Monoclinic Mg3FeCr8O16 from first principles

The starting structure is Materials Project mp-1222216.

VASP relaxed the atoms and the lattice in PBE+U, with PBE PAW potentials (O, Mg, Cr_pv, Fe_pv), a 520 eV cutoff, Gaussian smearing of 0.05 eV, U = 3.7 eV on Cr d, U = 5.3 eV on Fe d and 5×5×5 k-points along the computed cell's own vectors. r2SCAN was run once at that geometry, with no U, from the same starting spins. Its potential for Cr has the 3p shell in the core. The spins are collinear and spin–orbit coupling is left out, so no moment has an orbital part. An atom's moment is the part within a sphere round it, so the atoms' moments needn't add up to the cell's. In a test, such moments on V to Ni lay typically 0.2 to 0.4 μB from measured ordered moments. In a test, a search of spin orders like the one below ended with antiparallel spins for three in four known antiferromagnets, and with parallel ones for seven in eight ferromagnets.

Computing times, on virtual CPUs of a shared server
Method | k-points | Work | Runs | Total CPU time
PBE+U (VASP) | 5×5×5 | 1 cell of 28 atoms, relaxed | 6 | 8.1 h
r2SCAN (VASP) | 5×5×5 | 1 cell of 28 atoms, fixed geometry | 1 | 3.5 h
A total includes any relaxation, mostly from another method's geometry, and further runs for band edges, spin states, other properties or references, whose cells and meshes can differ.

The PBE+U formation energy is against the pure elements, each relaxed by the same method but with no U on Cr or Fe. It includes the fitted corrections of Wang et al. (2021) that the Materials Project uses: −0.687 eV for each O, −1.999 eV for each Cr and −2.256 eV for each Fe. In a test on known compounds, such values lay typically 0.05 eV per atom from measured enthalpies, and over 0.18 in one case of ten. It doesn't show whether the crystal is stable against other compounds.

Net spin moment of the 28-atom cell: PBE+U gives 4.00 μB, r2SCAN gives 4.00 μB
Formation energy: PBE+U gives −2.518 eV/atom
Volume: PBE+U gives 10.92 Å³ per atom

In PBE+U the state given has antiparallel spins that don't cancel, and a gap at the computed k-points. Its spins started with sizes of 4 μB on Cr and 5 μB on Fe. The crystal was first relaxed from a start with parallel spins, and two other patterns of signs were then tried at that geometry. The lower lay 124 meV per atom of Cr or Fe below the first state, so it was relaxed in its turn and is the one given. The first had parallel spins, with a net moment of 28.00 μB for this cell. An order that wasn't tried may lie lower. The relaxation kept the symmetry of the atoms and their starting spins. Any distortions of under 0.02 Å were then averaged out. The crystal started in the space group R3m and ended in Cm. That change may belong to this one state at 0 K, and need not be seen in a sample.

The crystal is monoclinic (Cm). Its 28-atom cell in fractional coordinates:
a, b, c = 5.99, 6.027, 10.355 Å; α, β, γ = 90°, 106.2°, 120.2°
O 0.2385 0.1192 0.3597
O 0.2308 0.6154 0.8556
O 0.7887 0.8943 0.1343
O 0.7805 0.3903 0.6311
O 0.2417 0.8988 0.1301
O 0.2397 0.3927 0.6293
O 0.2417 0.3429 0.1301
O 0.2397 0.847 0.6293
O 0.7664 0.3832 0.1417
O 0.7617 0.8809 0.6404
O 0.2196 0.6098 0.3688
O 0.2162 0.1081 0.8672
O 0.7606 0.6074 0.3708
O 0.7576 0.1057 0.8702
O 0.7606 0.1533 0.3708
O 0.7576 0.6519 0.8702
Mg 0.3744 0.1872 0.5628
Mg 0.6258 0.8129 0.4372
Mg 0.6242 0.3121 0.9378
Cr 0.9991 0.9995 0.9994
Cr 0.0003 0.5002 0.5002
Cr 0.5027 0.2513 0.2505
Cr 0.4983 0.7492 0.7498
Cr 0.0028 0.2515 0.2513
Cr 0.997 0.749 0.7488
Cr 0.0028 0.7512 0.2513
Cr 0.997 0.248 0.7488
Fe 0.374 0.687 0.0628

Spin moments in μB, in the same order of atoms:
PBE+U: −0.01 0.01 0.01 −0.01 0.03 0.01 0.03 0.01 −0.01 −0.01 −0.01 −0.01 0.01 0.01 0.01 0.01 0.00 0.00 0.00 −2.92 −2.93 −2.92 −2.93 2.94 2.94 2.94 2.94 3.71
r2SCAN: 0.00 0.04 0.05 0.00 0.05 0.00 0.05 0.00 0.00 0.00 0.00 0.00 0.00 0.00 0.00 0.00 0.00 0.00 0.00 −2.86 −2.86 −2.86 −2.86 2.88 2.87 2.88 2.87 3.59